Computed properties of NaAg3ZrSe3S (R3m)

NaAg3ZrSe3S was derived from NaAg3ZrSe4 (P-43m) by replacing 25% of the Se by S in an ordered pattern.

How was it computed?
HSE06: hybrid DFT (our DFT code), gave the structure
r2SCAN: meta-GGA DFT (our DFT code), relaxed for itself
MACE-MPA-0: machine-learned potential, relaxed for itself

Computing times, on virtual CPUs of a shared AMD EPYC server
Method | k-points | One run
HSE06 (our DFT code) | 4×4×4 | 91 s on 2 CPUs
r2SCAN (our DFT code) | 4×4×4 | 51 s on 1 CPU
r2SCAN+rVV10 (our DFT code) | 4×4×4 | 39 s on 1 CPU
Hartree-Fock (our DFT code) | 3×3×3 | 2.4 min on 2 CPUs
MACE-MPA-0 | n/a | under 1 s on 1 CPU
One run is the wall time to compute the 9-atom cell from scratch, at fixed geometry with those k-points, plus any analysis of its bands, orbitals and charges, which differs between methods. Semilocal runs correct the energies, forces and stresses of Hartree-Fock (our DFT code) for a coarse k-mesh, and a single run's time leaves them out.

The formation energy's elemental references include the S8 molecule.

What does the calculation predict?
Property | Method and value
Band gap (eV) | HSE06 gives 2.10, r2SCAN gives 1.57
Formation energy (eV/atom) | HSE06 gives −0.871, r2SCAN gives −0.849, MACE-MPA-0 gives −0.714
Volume per atom (Å³) | HSE06 gives 27.73, r2SCAN gives 27.21, MACE-MPA-0 gives 27.86
Bulk modulus (GPa) | HSE06 gives 29, r2SCAN gives 32, MACE-MPA-0 gives 30

In HSE06 the gap is indirect. Hartree-Fock typically makes a semiconductor's gap 5.9 eV too wide. Hartree-Fock in our DFT code disagrees on the band gap, giving 7.56 eV. GAM in the program VASP disagrees on the volume per atom, giving 29.84 Å³.

What is known of its stability?
At 0 K, PBEsol in our DFT code finds no imaginary vibration at the zone centre, though Hartree-Fock in our DFT code finds it unstable against strain.

Where are the atoms?
The crystal is trigonal (R3m). Its primitive cell in extended XYZ format, in Å:
9
Lattice="6.2963 0.0373 0.0373 0.0373 6.2963 0.0373 0.0373 0.0373 6.2963" pbc="T T T"
Na 0.135 0.135 0.135
S 1.772 1.772 1.772
Se 1.677 4.633 4.633
Se 4.633 4.633 1.677
Se 4.633 1.677 4.633
Zr 3.167 3.167 3.167
Ag 6.319 3.166 3.166
Ag 3.166 6.319 3.166
Ag 3.166 3.166 6.319